Pd3Ni4 (Imm2)

The starting structure is that of Ni (Fm-3m), with 3/7 of the Ni replaced by Pd in one ordered arrangement.

How was it computed?
The geometry is from r2SCAN (our DFT code, 500 eV cutoff) under symmetry constraints. Values from the hybrid HSE06 (our DFT code) and PBEsol (our DFT code) follow a separate relaxation.

Computing times, on virtual CPUs of a shared AMD EPYC server
Method | k-points | One run
r2SCAN (our DFT code) | 14×14×14 | 5.2 min on 4 CPUs
r2SCAN (VASP) | 14×14×14 | not given
PBEsol (our DFT code) | 14×14×14 | 4 min on 2 CPUs
r2SCAN+rVV10 (our DFT code) | 14×14×14 | 2.9 min on 4 CPUs
HSE06 (our DFT code) | 11×11×11 | 3.2 min on 16 CPUs
PBEsol+DMFT (w2dynamics) | 14×14×14 | not given
One run is the wall time to compute the 7-atom cell from scratch, at fixed geometry with those k-points, plus any analysis of its bands, orbitals and charges, which differs between methods. DMFT's k-points and times are for primitive cells, which can have fewer atoms, and one run covers its bands and all the iterations of its loop.

r2SCAN tends to overstate a metal's moments. HSE06 tends to make a metal's bands too wide and its moments too large, so a GGA is often nearer to measurement. The density of states is a broadened average over interpolated bands, and can be 20% or more from the value at the Fermi level itself. Bulk Pd3Ni4 was computed with parallel spins. At its relaxed geometry under PBEsol, one antiparallel start ends within 15 meV per magnetic atom, so the true order is left open. That test may not hold for r2SCAN, which finds much larger moments.

What does the calculation predict?
Property | Method and value
Formation energy (eV/atom) | r2SCAN gives 0.032, HSE06 gives −0.195, PBEsol gives 0.049
Spin moment per atom (μB) | r2SCAN gives 0.61, HSE06 gives 0.70, PBEsol gives 0.54
Volume per atom (Å³) | r2SCAN gives 12.63, HSE06 gives 13.23, PBEsol gives 12.34
Density of states at E_F (states/eV per atom) | r2SCAN gives 1.03, HSE06 gives 0.32, PBEsol gives 1.59

It has no band gap in r2SCAN, and the states at the Fermi level are mainly Ni d and Pd d. It has none in HSE06 either. In VASP, r2SCAN gives a density of states at E_F of 1.19 states/eV per atom. Dynamical mean-field theory (PBEsol+DMFT in w2dynamics; U = 8.5 eV and J = 0.93 eV on Ni d; U = 5.1 eV and J = 0.7 eV on Pd d) describes the paramagnet at 600 K. Such results depend on U and J. The paramagnet is a Fermi liquid. It has a mass enhancement of 2.7 and no large unscreened d moment.

What is known of its stability?
At 0 K, the machine-learned potential MACE-MPA-0 finds no imaginary vibration in a supercell of 56 atoms. In r2SCAN it is unstable against its elements.

Where are the atoms?
The crystal is orthorhombic (Imm2). Its primitive cell in extended XYZ format, in Å:
7
Lattice="-2.659 0 0 0 3.5484 0 1.3295 -1.7742 -9.374" pbc="T T T"
Ni 0 0 -0.029
Ni -1.329 1.774 -1.224
Ni -1.329 1.774 -3.937
Ni 0 0 -8.211
Pd 0 0 -2.566
Pd 0 0 -5.286
Pd -1.329 1.774 -6.869